Relaxed structures: MgAl2O4

In MgAl2O4, one Mg atom in 6 was replaced by Zn or Ge. All runs used one cell of 42 atoms, in which the atoms and the lattice relaxed.

Zn substituting for Mg in MgAl2O4 (Cmcm), 1 in 6, relaxed in HSE06:
{"group": "Amm2", "cell": {"a": 9.378, "b": 8.319, "c": 9.163}, "sites": [["Al", "4c", 0.1768, 0, 0.6991], ["Al", "4c", 0.3239, 0, 0.9684], ["Al", "8f", 0.1764, 0.1667, 0.1988], ["Al", "8f", 0.3216, 0.1662, 0.4674], ["Mg", "2a", 0, 0, 0.4441], ["Mg", "4d", 0, 0.1666, 0.9444], ["Mg", "4e", 0.5, 0.1674, 0.7214], ["O", "2a", 0, 0, 0.7853], ["O", "2b", 0.5, 0, 0.8809], ["O", "4c", 0.1401, 0, 0.0635], ["O", "4c", 0.2475, 0, 0.3343], ["O", "4c", 0.3596, 0, 0.6027], ["O", "4d", 0, 0.167, 0.2849], ["O", "4e", 0.5, 0.1676, 0.3826], ["O", "8f", 0.1396, 0.1666, 0.5637], ["O", "8f", 0.2499, 0.1669, 0.8333], ["O", "8f", 0.3589, 0.1678, 0.1026], ["Zn", "2b", 0.5, 0, 0.2239]]}

Zn substituting for Mg in MgAl2O4 (Cmcm), 1 in 6, relaxed in PBEsol:
{"group": "Amm2", "cell": {"a": 9.402, "b": 8.35, "c": 9.196}, "sites": [["Al", "4c", 0.1769, 0, 0.6993], ["Al", "4c", 0.3243, 0, 0.9686], ["Al", "8f", 0.1764, 0.1667, 0.1988], ["Al", "8f", 0.3216, 0.166, 0.4672], ["Mg", "2a", 0, 0, 0.4442], ["Mg", "4d", 0, 0.1666, 0.9446], ["Mg", "4e", 0.5, 0.1677, 0.7211], ["O", "2a", 0, 0, 0.7853], ["O", "2b", 0.5, 0, 0.8806], ["O", "4c", 0.1399, 0, 0.0631], ["O", "4c", 0.2471, 0, 0.3345], ["O", "4c", 0.3598, 0, 0.6031], ["O", "4d", 0, 0.167, 0.285], ["O", "4e", 0.5, 0.1671, 0.3822], ["O", "8f", 0.1393, 0.1667, 0.5633], ["O", "8f", 0.25, 0.1669, 0.8333], ["O", "8f", 0.3593, 0.1678, 0.1031], ["Zn", "2b", 0.5, 0, 0.2238]]}

Zn substituting for Mg in MgAl2O4 (Cmcm), 1 in 6, relaxed in r2SCAN:
{"group": "Amm2", "cell": {"a": 9.391, "b": 8.327, "c": 9.173}, "sites": [["Al", "4c", 0.1768, 0, 0.6993], ["Al", "4c", 0.3241, 0, 0.9684], ["Al", "8f", 0.1763, 0.1667, 0.1989], ["Al", "8f", 0.3217, 0.1661, 0.4673], ["Mg", "2a", 0, 0, 0.4444], ["Mg", "4d", 0, 0.1666, 0.9448], ["Mg", "4e", 0.5, 0.1675, 0.721], ["O", "2a", 0, 0, 0.7854], ["O", "2b", 0.5, 0, 0.8807], ["O", "4c", 0.14, 0, 0.0636], ["O", "4c", 0.2474, 0, 0.3344], ["O", "4c", 0.3597, 0, 0.6027], ["O", "4d", 0, 0.167, 0.2851], ["O", "4e", 0.5, 0.1674, 0.3823], ["O", "8f", 0.1395, 0.1666, 0.5637], ["O", "8f", 0.2499, 0.1669, 0.8333], ["O", "8f", 0.359, 0.1678, 0.1025], ["Zn", "2b", 0.5, 0, 0.2236]]}

Zn substituting for Mg in MgAl2O4 (Cmcm), 1 in 6, relaxed in HISS:
{"group": "Amm2", "cell": {"a": 9.342, "b": 8.285, "c": 9.126}, "sites": [["Al", "4c", 0.1768, 0, 0.6992], ["Al", "4c", 0.3238, 0, 0.9682], ["Al", "8f", 0.1765, 0.1667, 0.1989], ["Al", "8f", 0.3217, 0.1662, 0.4674], ["Mg", "2a", 0, 0, 0.4444], ["Mg", "4d", 0, 0.1666, 0.9447], ["Mg", "4e", 0.5, 0.1673, 0.7211], ["O", "2a", 0, 0, 0.785], ["O", "2b", 0.5, 0, 0.8812], ["O", "4c", 0.1402, 0, 0.0637], ["O", "4c", 0.2475, 0, 0.3343], ["O", "4c", 0.3595, 0, 0.6026], ["O", "4d", 0, 0.167, 0.2847], ["O", "4e", 0.5, 0.1672, 0.3825], ["O", "8f", 0.1397, 0.1666, 0.5639], ["O", "8f", 0.25, 0.1669, 0.8333], ["O", "8f", 0.3589, 0.1676, 0.1025], ["Zn", "2b", 0.5, 0, 0.2236]]}

Ge substituting for Mg in MgAl2O4 (Cmcm), 1 in 6, relaxed in HSE06:
{"group": "Amm2", "cell": {"a": 9.444, "b": 8.397, "c": 9.213}, "sites": [["Al", "4c", 0.1761, 0, 0.7004], ["Al", "4c", 0.3265, 0, 0.973], ["Al", "8f", 0.1747, 0.1691, 0.1959], ["Al", "8f", 0.3154, 0.166, 0.4685], ["Ge", "2b", 0.5, 0, 0.2446], ["Mg", "2a", 0, 0, 0.4454], ["Mg", "4d", 0, 0.167, 0.9419], ["Mg", "4e", 0.5, 0.166, 0.7177], ["O", "2a", 0, 0, 0.7862], ["O", "2b", 0.5, 0, 0.8808], ["O", "4c", 0.1405, 0, 0.0642], ["O", "4c", 0.2525, 0, 0.3333], ["O", "4c", 0.3573, 0, 0.6022], ["O", "4d", 0, 0.1655, 0.284], ["O", "4e", 0.5, 0.1706, 0.3898], ["O", "8f", 0.1358, 0.1635, 0.5627], ["O", "8f", 0.2476, 0.168, 0.8322], ["O", "8f", 0.3514, 0.1761, 0.0982]]}

Ge substituting for Mg in MgAl2O4 (Cmcm), 1 in 6, relaxed in PBEsol:
{"group": "Amm2", "cell": {"a": 9.46, "b": 8.427, "c": 9.244}, "sites": [["Al", "4c", 0.1762, 0, 0.7001], ["Al", "4c", 0.3259, 0, 0.972], ["Al", "8f", 0.1748, 0.1688, 0.1963], ["Al", "8f", 0.3165, 0.1659, 0.4683], ["Ge", "2b", 0.5, 0, 0.2403], ["Mg", "2a", 0, 0, 0.4454], ["Mg", "4d", 0, 0.1669, 0.9423], ["Mg", "4e", 0.5, 0.1661, 0.7184], ["O", "2a", 0, 0, 0.7861], ["O", "2b", 0.5, 0, 0.881], ["O", "4c", 0.1401, 0, 0.0636], ["O", "4c", 0.2519, 0, 0.3332], ["O", "4c", 0.3579, 0, 0.6027], ["O", "4d", 0, 0.1656, 0.2843], ["O", "4e", 0.5, 0.1721, 0.3901], ["O", "8f", 0.136, 0.1638, 0.5624], ["O", "8f", 0.2479, 0.1676, 0.8324], ["O", "8f", 0.3523, 0.1754, 0.0991]]}

Ge substituting for Mg in MgAl2O4 (Cmcm), 1 in 6, relaxed in r2SCAN:
{"group": "Amm2", "cell": {"a": 9.459, "b": 8.406, "c": 9.225}, "sites": [["Al", "4c", 0.176, 0, 0.7005], ["Al", "4c", 0.3267, 0, 0.9729], ["Al", "8f", 0.1746, 0.1691, 0.196], ["Al", "8f", 0.3154, 0.166, 0.4684], ["Ge", "2b", 0.5, 0, 0.2449], ["Mg", "2a", 0, 0, 0.4456], ["Mg", "4d", 0, 0.167, 0.9423], ["Mg", "4e", 0.5, 0.1662, 0.7173], ["O", "2a", 0, 0, 0.7864], ["O", "2b", 0.5, 0, 0.8808], ["O", "4c", 0.1403, 0, 0.0642], ["O", "4c", 0.2521, 0, 0.3334], ["O", "4c", 0.3574, 0, 0.6021], ["O", "4d", 0, 0.1656, 0.2841], ["O", "4e", 0.5, 0.1707, 0.3899], ["O", "8f", 0.1357, 0.1635, 0.5628], ["O", "8f", 0.2476, 0.168, 0.8321], ["O", "8f", 0.3514, 0.1762, 0.098]]}

Ge substituting for Mg in MgAl2O4 (Cmcm), 1 in 6, relaxed in HISS:
{"group": "Amm2", "cell": {"a": 9.411, "b": 8.364, "c": 9.178}, "sites": [["Al", "4c", 0.1761, 0, 0.7006], ["Al", "4c", 0.3268, 0, 0.9733], ["Al", "8f", 0.1747, 0.1692, 0.1959], ["Al", "8f", 0.315, 0.1661, 0.4684], ["Ge", "2b", 0.5, 0, 0.2463], ["Mg", "2a", 0, 0, 0.4457], ["Mg", "4d", 0, 0.167, 0.9422], ["Mg", "4e", 0.5, 0.1659, 0.7169], ["O", "2a", 0, 0, 0.7861], ["O", "2b", 0.5, 0, 0.881], ["O", "4c", 0.1406, 0, 0.0644], ["O", "4c", 0.2528, 0, 0.3333], ["O", "4c", 0.3571, 0, 0.602], ["O", "4d", 0, 0.1655, 0.2838], ["O", "4e", 0.5, 0.1696, 0.3897], ["O", "8f", 0.1358, 0.1634, 0.5629], ["O", "8f", 0.2475, 0.1681, 0.8321], ["O", "8f", 0.3511, 0.1765, 0.0978]]}
